Relaxed structures: Ti3C2N

In Ti3C2N, one Ti atom in 15 (site 2 of 2) was replaced by Zr, Mo or Hf. All runs used one cell of 30 atoms, in which the atoms and the lattice relaxed.

Ti3C2N (C2/m), relaxed in r2SCAN:
{"group": "C2/m", "cell": {"a": 5.254, "b": 9.12, "c": 3.035, "beta": 125.27}, "sites": [["C", "4h", 0, 0.1672, 0.5], ["N", "2d", 0, 0.5, 0.5], ["Ti", "2a", 0, 0, 0], ["Ti", "4g", 0, 0.3326, 0]]}

Ti3C2N (C2/m), relaxed in PBEsol:
{"group": "C2/m", "cell": {"a": 5.216, "b": 9.051, "c": 3.013, "beta": 125.27}, "sites": [["C", "4h", 0, 0.1672, 0.5], ["N", "2d", 0, 0.5, 0.5], ["Ti", "2a", 0, 0, 0], ["Ti", "4g", 0, 0.3333, 0]]}

Zr substituting for Ti (site 2 of 2) in Ti3C2N (C2/m), 1 in 15, relaxed in r2SCAN:
30
Lattice="-4.5825 -2.1601 -4.5896 -4.5825 -2.1601 4.5896 -6.1122 4.3249 0" pbc="T T T"
N -7.682 0.006 -4.547
C -6.108 -2.161 -3.054
Ti -9.153 0.013 -3.062
C -9.167 2.164 -3.056
Ti -6.111 0.002 -3.025
Ti -7.617 -2.161 -1.546
Ti -4.585 -2.151 -1.542
C -7.634 -0.001 -1.536
C -4.587 0.005 -1.536
C -10.703 0.07 -1.535
Ti -7.637 2.154 -1.542
N -9.122 -2.162 0.042
N -6.111 -2.16 -0.003
Ti -12.233 0.033 0.008
Ti -9.165 0.034 0
Ti -6.111 0.002 -0.014
Ti -3.057 -0.03 0
N -9.167 2.164 -0.003
N -6.111 2.164 -0.003
Ti -6.101 4.296 0.008
Ti -7.651 -2.169 1.528
C -10.697 0.005 1.535
C -7.683 0.007 1.494
C -4.539 -0.004 1.494
Ti -10.688 2.154 1.534
Ti -7.646 2.175 1.534
Ti -9.188 0.005 3.044
C -6.101 -2.226 3.054
Zr -6.111 0.002 3.084
C -9.167 2.164 3.053

Zr substituting for Ti (site 2 of 2) in Ti3C2N (C2/m), 1 in 15, relaxed in PBEsol:
30
Lattice="-4.5493 -2.1441 -4.5549 -4.5493 -2.1441 4.5549 -6.0674 4.2919 0" pbc="T T T"
N -7.628 0.005 -4.512
C -6.063 -2.144 -3.032
Ti -9.092 0.012 -3.042
Ti -6.066 0.001 -3.01
C -9.1 2.147 -3.031
Ti -7.562 -2.145 -1.526
Ti -4.552 -2.13 -1.523
C -7.58 -0.002 -1.524
C -4.553 0.005 -1.524
C -10.626 0.069 -1.523
Ti -7.581 2.133 -1.523
N -9.054 -2.146 0.042
N -6.066 -2.143 -0.003
Ti -12.144 0.028 0.008
Ti -9.102 0.029 -0.001
Ti -6.066 0.001 -0.013
Ti -3.031 -0.026 -0.001
N -9.1 2.147 -0.003
N -6.067 2.146 -0.003
Ti -6.056 4.267 0.008
Ti -7.59 -2.153 1.513
C -10.619 0.003 1.523
C -7.627 0.006 1.482
C -4.506 -0.003 1.482
Ti -10.609 2.137 1.515
Ti -7.591 2.157 1.515
C -6.056 -2.211 3.031
Ti -9.12 0.004 3.029
C -9.1 2.147 3.031
Zr -6.066 0.001 3.062

Mo substituting for Ti (site 2 of 2) in Ti3C2N (C2/m), 1 in 15, relaxed in r2SCAN:
30
Lattice="-4.5606 -2.1447 -4.5646 -4.5606 -2.1447 4.5646 -6.0797 4.2868 0" pbc="T T T"
N -7.622 0.004 -4.547
C -6.077 -2.137 -3.041
Ti -9.12 0.008 -3.024
Ti -6.08 -0.001 -3.025
C -9.12 2.142 -3.036
Ti -7.6 -2.151 -1.516
C -10.638 0.008 -1.531
C -7.602 -0.004 -1.53
C -4.559 0.002 -1.53
Ti -10.642 2.123 -1.525
Ti -7.598 2.161 -1.525
Ti -9.127 -4.268 0.001
N -9.1 -2.151 0.017
N -6.079 -2.143 0.002
Ti -12.155 -0.023 0.001
Ti -9.098 -0.014 0.025
Ti -6.08 -0.001 -0.002
Ti -3.063 0.012 0.025
N -9.12 2.142 0.005
N -6.081 2.141 0.002
Ti -7.601 -2.154 1.541
C -10.645 -0.009 1.524
C -7.609 0 1.513
C -4.552 -0.002 1.513
Ti -10.638 2.132 1.523
Ti -7.602 2.153 1.523
Mo -6.08 -0.001 2.931
C -6.083 -2.155 3.034
Ti -9.122 0.004 3.049
C -9.12 2.142 3.039

Mo substituting for Ti (site 2 of 2) in Ti3C2N (C2/m), 1 in 15, relaxed in PBEsol:
30
Lattice="-4.527 -2.1288 -4.5295 -4.527 -2.1288 4.5295 -6.0356 4.2568 0" pbc="T T T"
N -7.564 0.003 -4.513
C -6.033 -2.122 -3.017
Ti -9.052 0.008 -3.011
Ti -6.036 0 -3.013
C -9.054 2.128 -3.013
Ti -7.543 -2.134 -1.5
C -10.56 0.008 -1.519
C -7.546 -0.003 -1.517
C -4.526 0.002 -1.517
Ti -10.564 2.114 -1.508
Ti -7.543 2.142 -1.508
Ti -9.058 -4.243 0.002
N -9.035 -2.133 0.017
N -6.035 -2.127 0.003
Ti -12.068 -0.015 0.002
Ti -9.037 -0.011 0.02
Ti -6.036 0 -0.003
Ti -3.035 0.01 0.02
N -9.054 2.128 0.005
N -6.037 2.127 0.003
Ti -7.547 -2.137 1.518
C -10.566 -0.007 1.512
C -7.551 0.001 1.505
C -4.521 -0.002 1.505
Ti -10.559 2.117 1.506
Ti -7.548 2.139 1.506
Mo -6.036 0 2.933
C -6.039 -2.138 3.011
Ti -9.055 0.004 3.029
C -9.054 2.128 3.015

Hf substituting for Ti (site 2 of 2) in Ti3C2N (C2/m), 1 in 15, relaxed in r2SCAN:
30
Lattice="-4.5769 -2.1575 -4.5844 -4.5769 -2.1575 4.5844 -6.1045 4.319 0" pbc="T T T"
N -7.659 0.004 -4.554
Ti -9.142 0.011 -3.057
C -9.156 2.161 -3.053
C -6.101 -2.16 -3.05
Ti -6.103 0.002 -3.024
Ti -7.609 -2.158 -1.544
Ti -4.578 -2.151 -1.54
C -7.625 0 -1.535
C -4.582 0.003 -1.535
C -10.687 0.054 -1.533
Ti -7.628 2.154 -1.54
N -9.125 -2.158 0.031
N -6.104 -2.159 -0.003
Ti -12.216 0.031 0.007
Ti -9.153 0.031 0.001
Ti -6.103 0.002 -0.012
Ti -3.054 -0.028 0.001
N -9.156 2.161 -0.002
N -6.102 2.162 -0.003
Ti -6.095 4.291 0.007
Ti -7.642 -2.165 1.527
C -10.683 0.005 1.535
C -7.665 0.005 1.501
C -4.541 -0.002 1.501
Ti -10.676 2.153 1.534
Ti -7.635 2.17 1.534
Ti -9.174 0.004 3.04
C -6.097 -2.209 3.052
Hf -6.103 0.002 3.079
C -9.156 2.161 3.05

Hf substituting for Ti (site 2 of 2) in Ti3C2N (C2/m), 1 in 15, relaxed in PBEsol:
30
Lattice="-4.5444 -2.1419 -4.5503 -4.5444 -2.1419 4.5503 -6.0606 4.2869 0" pbc="T T T"
N -7.607 0.003 -4.518
C -6.057 -2.143 -3.028
Ti -9.081 0.009 -3.038
Ti -6.06 0.001 -3.009
C -9.09 2.145 -3.029
Ti -7.556 -2.143 -1.525
Ti -4.546 -2.132 -1.521
C -7.572 -0.001 -1.522
C -4.548 0.004 -1.522
C -10.612 0.056 -1.521
Ti -7.574 2.134 -1.521
N -9.057 -2.143 0.032
N -6.06 -2.142 -0.003
Ti -12.129 0.026 0.007
Ti -9.091 0.026 0
Ti -6.06 0.001 -0.011
Ti -3.029 -0.024 0
N -9.09 2.145 -0.003
N -6.059 2.144 -0.003
Ti -6.051 4.263 0.007
Ti -7.583 -2.149 1.512
C -10.607 0.004 1.522
C -7.612 0.005 1.488
C -4.508 -0.002 1.488
Ti -10.599 2.136 1.515
Ti -7.581 2.153 1.515
C -6.052 -2.195 3.029
Ti -9.108 0.003 3.025
C -9.09 2.145 3.028
Hf -6.06 0.001 3.057
